Crystal record: HgZn4SSe4 (R3m)

This crystal was derived from CdZn4SSe4 (R3m; itself made from CdZn4Se5 by substitution) by replacing Cd by Hg.

How was it computed?
We optimised the atoms and lattice with plane-wave r2SCAN in our DFT code, keeping the symmetry. We then ran the hybrid HSE06 (our DFT code) on the result.

Computing times, on virtual CPUs of a shared AMD EPYC server
Method | k-points | One run
r2SCAN (our DFT code) | 7×7×7 | 2.1 min on 1 CPU
HSE06 (our DFT code) | 4×4×4 | 1.6 min on 2 CPUs
Hartree-Fock (our DFT code) | 4×4×4 | 3.2 min on 2 CPUs
One run is the wall time to compute the 10-atom cell from scratch, at fixed geometry with those k-points, plus any analysis of its bands, orbitals and charges, which differs between methods.

Spin-orbit coupling is left out of the properties listed below, though the crystal holds Hg. The formation energy's elemental references include the S8 molecule. For the thermal conductivity, force constants were fitted to randomly displaced supercells, with k-meshes of their own, for the phonons' Boltzmann equation with three-phonon, four-phonon and isotope scattering. The crystal is perfect, ordered and at its 0 K volume, and conduction and scattering by electrons are left out. With r2SCAN or PBEsol, half of about 90 measured crystals came within a fifth and nine in ten within a factor of 2, not counting the softest and most anharmonic, for which no value is given. Heat that tunnels between modes is added, by Wigner's formula. Where vibrations are sensitive to thermal motion, as here, PBEsol has typically come out a sixth too low. A random alloy can conduct several times less than an ordered one, and tens of times less if its masses differ widely. A learned potential lacks long-range dipole forces, and is typically 10 to 25% from DFT.

Where are the atoms?
The crystal is trigonal (R3m). Its primitive cell in JSON:
{"lattice_angstrom": [[2.0115, 3.484, 0.0], [-2.0115, 3.484, 0.0], [0.0, -2.3226, 16.6244]], "species": ["S", "Zn", "Zn", "Zn", "Zn", "Se", "Se", "Se", "Se", "Hg"], "fractional": [[0.1501, 0.1501, 0.4504], [0.5958, 0.5958, 0.7874], [0.1968, 0.1968, 0.5905], [0.8032, 0.8032, 0.4095], [0.4045, 0.4045, 0.2134], [0.9453, 0.9453, 0.8359], [0.5467, 0.5467, 0.6401], [0.754, 0.754, 0.2621], [0.3556, 0.3556, 0.0669], [0.9979, 0.9979, 0.9937]]}

What does the calculation predict?
Method | Band gap (eV) | Formation energy (eV/atom) | Volume per atom (Å³) | Mean lattice thermal conductivity at 300 K (W/(m K))
r2SCAN | 0.69 | −0.725 | 23.30 | 1.87
HSE06 | 1.19 | n/a | n/a | n/a

In r2SCAN the gap is direct; the valence edge is mainly Se p; the conduction edge is mainly Zn s and Se s. With a new fit of force constants to other supercells, with denser k-meshes, and a denser mesh of phonons, r2SCAN gives a mean lattice thermal conductivity at 300 K of 1.59 W/(m K). Hartree-Fock typically makes a semiconductor's gap 5.9 eV too wide. Hartree-Fock in our DFT code disagrees on the band gap, giving 7.36 eV. OptB86b-vdW in the program VASP disagrees on the band gap, giving 0.17 eV.

What is known of its stability?
At 0 K, r2SCAN finds no imaginary vibration at the zone centre, though PBEsol in the program VASP finds a vibration that is very soft or unstable.